Computed properties of FeCu3 (Cmcm)

FeCu3 was built from MoIr3 (P63/mmc) by replacing Mo by Fe, then replacing Ir by Cu.

Method
VASP relaxed the cell in PBEsol, with PBE PAW potentials (Fe, Cu), a 500 eV cutoff, Gaussian smearing of 0.1 eV. That geometry also served for SCAN+rVV10 (VASP). A copy was also relaxed with r2SCAN (VASP).

Computing times, on virtual CPUs of a shared Intel Xeon server
Method | k-points | One run
PBEsol (VASP) | 7×6×3 | not given
r2SCAN (VASP) | 7×6×3 | not given
SCAN+rVV10 (VASP) | 7×6×3 | not given
PBEsol+DMFT (w2dynamics) | 8×8×8 | 4.5 min on 16 CPUs
One run is the wall time to compute the 16-atom cell from scratch, at fixed geometry with those k-points, plus any analysis of its bands, orbitals and charges, which differs between methods. DMFT's k-points and times are for primitive cells, which can have fewer atoms, and one run covers its bands and all the iterations of its loop.

SCAN+rVV10 is the meta-GGA SCAN with nonlocal correlation for dispersion forces. The density of states is a broadened average over interpolated bands, and can be 20% or more from the value at the Fermi level itself. Bulk FeCu3 was computed with one antiparallel order, which can lower its symmetry. At its relaxed geometry under PBEsol, the parallel order ends about 20 meV per magnetic atom higher, and no other order was tried.

Structure
data_FeCu3
_symmetry_space_group_name_H-M 'Cmcm'
_symmetry_Int_Tables_number 63
_cell_length_a 5.036
_cell_length_b 8.852
_cell_length_c 4.117
_cell_angle_alpha 90
_cell_angle_beta 90
_cell_angle_gamma 90
loop_
_atom_site_label
_atom_site_fract_x
_atom_site_fract_y
_atom_site_fract_z
Fe1 0 0.6715 0.25
Cu1 0 0.1681 0.25
Cu2 0.2489 0.4181 0.25

Properties
Formation energy (eV/atom): PBEsol gives 0.187
Volume per atom (Å³): PBEsol gives 11.47, r2SCAN gives 11.79
Density of states within 0.4 eV of E_F (states/eV per atom): PBEsol gives 0.89, r2SCAN gives 0.61, SCAN+rVV10 gives 0.60

It has no band gap in PBEsol, and the states at the Fermi level are mainly Fe d and Cu d. Dynamical mean-field theory (PBEsol+DMFT in w2dynamics; U = 6.6 eV and J = 0.82 eV on Fe d) describes the paramagnet at 600 K. Such results depend on U and J. The paramagnet is a bad metal, in which d electrons of Fe scatter too strongly to form quasiparticles, so it has no mass enhancement. It has unscreened d moments of up to 2.5 μB.

Stability
The machine-learned potential PET-OMat-S relaxes the crystal into a higher symmetry, or very nearly so. In PBEsol it is unstable against its elements.